Relaxed structures: Zn3In2Ge3N8

One point defect at a time was put into Zn3In2Ge3N8: Zn vacancy (2-fold site); In vacancy (site 1 of 2); Ge interstitial. The perfect cell has 32 atoms. Its lattice was held, and the atoms relaxed.

A neutral Zn vacancy (2-fold site) in Zn3In2Ge3N8 (Cmm2), 32-atom cell, relaxed in r2SCAN (doubtful: the cell, or its vacuum, may be too small for this result):
{"group": "Imm2", "cell": {"a": 6.512, "b": 6.592, "c": 18.765}, "sites": [["Ge", "2b", 0, 0.5, 0.2558], ["Ge", "2b", 0, 0.5, 0.7436], ["Ge", "8e", 0.2472, 0.2451, 0.629], ["In", "2a", 0, 0, 0.0082], ["In", "2a", 0, 0, 0.2599], ["In", "2a", 0, 0, 0.4982], ["In", "2a", 0, 0, 0.7616], ["N", "4c", 0.1255, 0, 0.907], ["N", "4c", 0.2274, 0.5, 0.1874], ["N", "4c", 0.2403, 0.5, 0.6817], ["N", "4c", 0.2409, 0.5, 0.9368], ["N", "4d", 0, 0.2346, 0.5824], ["N", "4d", 0, 0.2567, 0.0783], ["N", "4d", 0, 0.2764, 0.3117], ["N", "4d", 0, 0.2863, 0.7995], ["Zn", "2b", 0, 0.5, 0.9958], ["Zn", "8e", 0.2361, 0.263, 0.8744]]}

A neutral Zn vacancy (2-fold site) in Zn3In2Ge3N8 (Cmm2), 32-atom cell, relaxed in PBEsol (doubtful: the cell, or its vacuum, may be too small for this result):
{"group": "Imm2", "cell": {"a": 6.519, "b": 6.588, "c": 18.668}, "sites": [["Ge", "2b", 0, 0.5, 0.2567], ["Ge", "2b", 0, 0.5, 0.7439], ["Ge", "8e", 0.247, 0.2451, 0.6286], ["In", "2a", 0, 0, 0.0093], ["In", "2a", 0, 0, 0.2602], ["In", "2a", 0, 0, 0.4977], ["In", "2a", 0, 0, 0.7599], ["N", "4c", 0.1204, 0, 0.9067], ["N", "4c", 0.227, 0.5, 0.1877], ["N", "4c", 0.2397, 0.5, 0.9366], ["N", "4c", 0.2413, 0.5, 0.6819], ["N", "4d", 0, 0.2358, 0.5813], ["N", "4d", 0, 0.2593, 0.0775], ["N", "4d", 0, 0.2757, 0.3135], ["N", "4d", 0, 0.2849, 0.8002], ["Zn", "2b", 0, 0.5, 0.9964], ["Zn", "8e", 0.2357, 0.2628, 0.8742]]}

A neutral In vacancy (site 1 of 2) in Zn3In2Ge3N8 (Cmm2), 32-atom cell, relaxed in r2SCAN (doubtful: the cell, or its vacuum, may be too small for this result):
{"group": "Imm2", "cell": {"a": 6.512, "b": 6.592, "c": 18.765}, "sites": [["Ge", "2b", 0, 0.5, 0.2482], ["Ge", "2b", 0, 0.5, 0.7529], ["Ge", "8e", 0.2415, 0.25, 0.1255], ["In", "2a", 0, 0, 0.2509], ["In", "2a", 0, 0, 0.4964], ["In", "2a", 0, 0, 0.7553], ["N", "4c", 0.1091, 0.5, 0.4247], ["N", "4c", 0.228, 0.5, 0.6825], ["N", "4c", 0.2354, 0.5, 0.1835], ["N", "4c", 0.2407, 0.5, 0.9345], ["N", "4d", 0, 0.2433, 0.5789], ["N", "4d", 0, 0.2536, 0.0758], ["N", "4d", 0, 0.2729, 0.3012], ["N", "4d", 0, 0.2741, 0.8091], ["Zn", "2b", 0, 0.5, 0.5219], ["Zn", "2b", 0, 0.5, 0.9969], ["Zn", "8e", 0.2395, 0.2458, 0.3751]]}

A neutral In vacancy (site 1 of 2) in Zn3In2Ge3N8 (Cmm2), 32-atom cell, relaxed in PBEsol (doubtful: the cell, or its vacuum, may be too small for this result):
{"group": "Imm2", "cell": {"a": 6.519, "b": 6.588, "c": 18.668}, "sites": [["Ge", "2b", 0, 0.5, 0.2487], ["Ge", "2b", 0, 0.5, 0.7536], ["Ge", "8e", 0.241, 0.2499, 0.1251], ["In", "2a", 0, 0, 0.2504], ["In", "2a", 0, 0, 0.4962], ["In", "2a", 0, 0, 0.7554], ["N", "4c", 0.1064, 0.5, 0.4238], ["N", "4c", 0.2278, 0.5, 0.6826], ["N", "4c", 0.2355, 0.5, 0.1837], ["N", "4c", 0.2393, 0.5, 0.9349], ["N", "4d", 0, 0.2436, 0.5781], ["N", "4d", 0, 0.253, 0.0744], ["N", "4d", 0, 0.2716, 0.3023], ["N", "4d", 0, 0.2729, 0.8105], ["Zn", "2b", 0, 0.5, 0.5223], ["Zn", "2b", 0, 0.5, 0.9979], ["Zn", "8e", 0.2397, 0.2437, 0.375]]}

A neutral Ge interstitial in Zn3In2Ge3N8 (Cmm2), 32-atom cell, relaxed in r2SCAN:
33
Lattice="0 -6.5122 0 -6.5923 0 0 3.2962 3.2561 -9.3824" pbc="T T T"
In -3.248 -3.176 -9.372
N -3.251 1.272 -8.571
N 0.056 -1.613 -8.376
N 0.048 1.82 -8.295
N -3.242 -2.282 -7.484
Zn -3.239 -0.332 -7.385
Zn -1.508 1.708 -7.164
Zn 1.61 1.706 -7.17
Zn -1.324 -1.949 -7.112
Zn 1.433 -1.939 -7.104
N -1.828 0.082 -5.885
N 1.924 0.076 -5.889
N -1.35 -3.355 -5.721
N 1.454 -3.358 -5.725
In -3.245 -3.083 -5.029
In 0.048 0.04 -4.963
Ge -3.249 0.163 -4.724
Ge 0.053 -3.288 -4.635
N 0.052 -1.662 -3.567
N -3.249 -1.383 -3.591
N -3.249 -4.868 -3.516
N 0.05 -4.798 -3.465
Ge -4.883 -1.471 -2.551
Ge -1.611 -1.469 -2.555
Ge -4.881 -4.84 -2.445
Ge -1.614 -4.839 -2.446
N -4.889 -3.085 -1.581
N -1.608 -3.084 -1.585
N -4.892 0.056 -1.465
N -1.602 0.056 -1.466
Ge 0.046 -3.395 -0.484
Zn -3.246 -6.452 -0.148
In -3.248 -3.124 -0.058

A neutral Ge interstitial in Zn3In2Ge3N8 (Cmm2), 32-atom cell, relaxed in PBEsol:
33
Lattice="0 -6.5187 0 -6.5877 0 0 3.2939 3.2593 -9.3339" pbc="T T T"
In -3.245 -3.187 -9.324
N -3.245 1.287 -8.511
N 0.052 -1.621 -8.334
N 0.049 1.82 -8.252
N -3.243 -2.272 -7.452
Zn -3.241 -0.33 -7.35
Zn -1.328 -1.934 -7.07
Zn 1.431 -1.929 -7.067
Zn -1.517 1.71 -7.141
Zn 1.617 1.708 -7.143
N -1.821 0.08 -5.867
N 1.92 0.077 -5.868
N -1.358 -3.361 -5.711
N 1.459 -3.363 -5.713
In -3.244 -3.092 -4.994
In 0.049 0.036 -4.944
Ge -3.245 0.167 -4.7
Ge 0.051 -3.297 -4.619
N 0.051 -1.665 -3.554
N -3.245 -1.386 -3.576
N -3.245 -4.867 -3.494
N 0.05 -4.813 -3.452
Ge -4.879 -1.471 -2.535
Ge -1.609 -1.47 -2.537
Ge -4.88 -4.846 -2.421
Ge -1.609 -4.846 -2.421
N -4.881 -3.086 -1.567
N -1.609 -3.085 -1.568
N -4.883 0.052 -1.442
N -1.606 0.053 -1.442
Ge 0.048 -3.405 -0.478
Zn -3.244 -6.463 -0.144
In -3.245 -3.131 -0.053
